Relaxed structures: Ru3Sn7

In Ru3Sn7, one Sn atom in 28 (4-fold site) was replaced by Cd or Sb. All runs used one cell of 40 atoms, in which the atoms and the lattice relaxed.

Ru3Sn7 (Im-3m), relaxed in r2SCAN:
{"group": "Im-3m", "cell": {"a": 9.405}, "sites": [["Ru", "12e", 0, 0, 0.3455], ["Sn", "12d", 0, 0.25, 0.5], ["Sn", "16f", 0.1603, 0.1603, 0.1603]]}

Ru3Sn7 (Im-3m), relaxed in PBEsol:
{"group": "Im-3m", "cell": {"a": 9.35}, "sites": [["Ru", "12e", 0, 0, 0.3459], ["Sn", "12d", 0, 0.25, 0.5], ["Sn", "16f", 0.1606, 0.1606, 0.1606]]}

Ru3Sn7 (Im-3m), relaxed in r2SCAN+D3(BJ)-ATM:
{"group": "Im-3m", "cell": {"a": 9.371}, "sites": [["Ru", "12e", 0, 0, 0.3454], ["Sn", "12d", 0, 0.25, 0.5], ["Sn", "16f", 0.1605, 0.1605, 0.1605]]}

Ru3Sn7 (Im-3m), relaxed in HSE06:
{"group": "Im-3m", "cell": {"a": 9.343}, "sites": [["Ru", "12e", 0, 0, 0.345], ["Sn", "12d", 0, 0.25, 0.5], ["Sn", "16f", 0.1608, 0.1608, 0.1608]]}

Cd substituting for Sn (4-fold site) in Ru3Sn7 (Im-3m), 1 in 28, relaxed in r2SCAN:
{"group": "P-4m2", "cell": {"a": 9.38, "c": 9.456}, "sites": [["Cd", "1c", 0.5, 0.5, 0.5], ["Ru", "2g", 0, 0.5, 0.5876], ["Ru", "2g", 0, 0.5, 0.898], ["Ru", "4j", 0, 0.1554, 0.2504], ["Ru", "4k", 0.3484, 0.5, 0.2425], ["Sn", "1a", 0, 0, 0], ["Sn", "1b", 0.5, 0.5, 0], ["Sn", "1d", 0, 0, 0.5], ["Sn", "4j", 0, 0.2496, 0.7479], ["Sn", "4k", 0.25, 0.5, 0.7451], ["Sn", "8l", 0.1601, 0.3395, 0.086], ["Sn", "8l", 0.1629, 0.34, 0.4054]]}

Cd substituting for Sn (4-fold site) in Ru3Sn7 (Im-3m), 1 in 28, relaxed in PBEsol:
{"group": "P-4m2", "cell": {"a": 9.329, "c": 9.387}, "sites": [["Cd", "1c", 0.5, 0.5, 0.5], ["Ru", "2g", 0, 0.5, 0.5892], ["Ru", "2g", 0, 0.5, 0.899], ["Ru", "4j", 0, 0.1548, 0.2504], ["Ru", "4k", 0.3483, 0.5, 0.2433], ["Sn", "1a", 0, 0, 0], ["Sn", "1b", 0.5, 0.5, 0], ["Sn", "1d", 0, 0, 0.5], ["Sn", "4j", 0, 0.25, 0.748], ["Sn", "4k", 0.2504, 0.5, 0.7453], ["Sn", "8l", 0.1602, 0.3393, 0.0863], ["Sn", "8l", 0.1629, 0.3398, 0.4065]]}

Cd substituting for Sn (4-fold site) in Ru3Sn7 (Im-3m), 1 in 28, relaxed in r2SCAN+D3(BJ)-ATM:
{"group": "P-4m2", "cell": {"a": 9.347, "c": 9.418}, "sites": [["Cd", "1c", 0.5, 0.5, 0.5], ["Ru", "2g", 0, 0.5, 0.588], ["Ru", "2g", 0, 0.5, 0.899], ["Ru", "4j", 0, 0.1555, 0.2504], ["Ru", "4k", 0.3481, 0.5, 0.2427], ["Sn", "1a", 0, 0, 0], ["Sn", "1b", 0.5, 0.5, 0], ["Sn", "1d", 0, 0, 0.5], ["Sn", "4j", 0, 0.2499, 0.748], ["Sn", "4k", 0.25, 0.5, 0.7445], ["Sn", "8l", 0.1601, 0.3394, 0.0861], ["Sn", "8l", 0.1628, 0.34, 0.4059]]}

Sb substituting for Sn (4-fold site) in Ru3Sn7 (Im-3m), 1 in 28, relaxed in r2SCAN:
{"group": "P-4m2", "cell": {"a": 9.417, "c": 9.363}, "sites": [["Ru", "2g", 0, 0.5, 0.5967], ["Ru", "2g", 0, 0.5, 0.9068], ["Ru", "4j", 0, 0.1551, 0.2497], ["Ru", "4k", 0.3456, 0.5, 0.2532], ["Sb", "1c", 0.5, 0.5, 0.5], ["Sn", "1a", 0, 0, 0], ["Sn", "1b", 0.5, 0.5, 0], ["Sn", "1d", 0, 0, 0.5], ["Sn", "4j", 0, 0.249, 0.7504], ["Sn", "4k", 0.2495, 0.5, 0.7516], ["Sn", "8l", 0.16, 0.3387, 0.4123], ["Sn", "8l", 0.1611, 0.3394, 0.0905]]}

Sb substituting for Sn (4-fold site) in Ru3Sn7 (Im-3m), 1 in 28, relaxed in PBEsol:
{"group": "P-4m2", "cell": {"a": 9.361, "c": 9.308}, "sites": [["Ru", "2g", 0, 0.5, 0.597], ["Ru", "2g", 0, 0.5, 0.9064], ["Ru", "4j", 0, 0.1547, 0.2498], ["Ru", "4k", 0.3459, 0.5, 0.2532], ["Sb", "1c", 0.5, 0.5, 0.5], ["Sn", "1a", 0, 0, 0], ["Sn", "1b", 0.5, 0.5, 0], ["Sn", "1d", 0, 0, 0.5], ["Sn", "4j", 0, 0.2491, 0.7504], ["Sn", "4k", 0.2495, 0.5, 0.7515], ["Sn", "8l", 0.1602, 0.3385, 0.4126], ["Sn", "8l", 0.1614, 0.3391, 0.0902]]}

Sb substituting for Sn (4-fold site) in Ru3Sn7 (Im-3m), 1 in 28, relaxed in r2SCAN+D3(BJ)-ATM:
{"group": "P-4m2", "cell": {"a": 9.383, "c": 9.331}, "sites": [["Ru", "2g", 0, 0.5, 0.5967], ["Ru", "2g", 0, 0.5, 0.9068], ["Ru", "4j", 0, 0.1551, 0.2497], ["Ru", "4k", 0.3455, 0.5, 0.2532], ["Sb", "1c", 0.5, 0.5, 0.5], ["Sn", "1a", 0, 0, 0], ["Sn", "1b", 0.5, 0.5, 0], ["Sn", "1d", 0, 0, 0.5], ["Sn", "4j", 0, 0.249, 0.7504], ["Sn", "4k", 0.2495, 0.5, 0.7516], ["Sn", "8l", 0.16, 0.3386, 0.4124], ["Sn", "8l", 0.1612, 0.3393, 0.0903]]}
